Relaxed structures from a DFT study of interstitial Cu in AlAs (F-43m)

They can include metastable forms and reference structures, such as a clean host or a free molecule. Learned potentials proposed many of the starting structures, and made any amorphous part.

A periodic cell (Al27As27Cu, charge -1), relaxed in DD-RSH-CAM:
55
Lattice="-8.5181 0 8.5181 0 8.5181 8.5181 -8.5181 8.5181 0" pbc="T T T"
Al -5.671 5.678 0.01
Al -8.456 5.687 2.824
Al -2.842 5.687 2.847
Al -11.34 8.518 2.825
Al -5.675 8.472 2.84
Al -8.512 11.338 2.826
As -4.26 4.26 4.263
As -7.109 7.116 4.283
As -9.935 9.94 4.254
Al -5.661 0.003 5.663
Al -8.492 2.842 5.672
Al -11.263 5.682 5.69
Al -5.68 5.683 5.685
Al -0.009 5.674 5.671
Al -8.541 8.519 5.703
Al -2.844 8.481 5.672
Al -5.731 11.219 5.737
Al -11.362 11.349 5.685
As -7.112 4.275 7.111
As -4.281 7.123 7.111
As -12.777 9.925 7.102
As -9.922 12.769 7.087
As -9.951 7.143 7.155
As -7.184 9.916 7.19
Al -5.675 2.837 8.486
Al -8.523 5.69 8.534
Al -2.822 5.689 8.457
Al -5.699 8.514 8.55
Al -11.322 8.601 8.591
Al -8.603 11.329 8.605
As -12.777 12.815 9.809
As -9.94 4.258 9.942
As -12.758 7.106 9.921
As -15.595 9.927 9.932
As -4.251 9.94 9.935
As -7.084 12.767 9.924
As -9.924 15.604 9.927
As -7.141 7.13 9.972
As -10.082 10.089 10.087
Al -5.664 5.665 11.272
Al -8.585 8.597 11.325
Al -5.681 11.349 11.365
Al -11.647 11.656 11.639
As -9.92 7.109 12.764
As -12.817 9.854 12.807
As -7.101 9.928 12.78
As -15.647 12.757 12.791
As -9.827 12.825 12.78
As -12.757 15.649 12.768
Cu -13.135 13.069 13.156
As -9.929 9.926 15.593
As -15.602 15.611 15.6
As -12.785 12.762 15.652
Al -11.338 11.336 17.03
Al -17.024 17.022 17.027
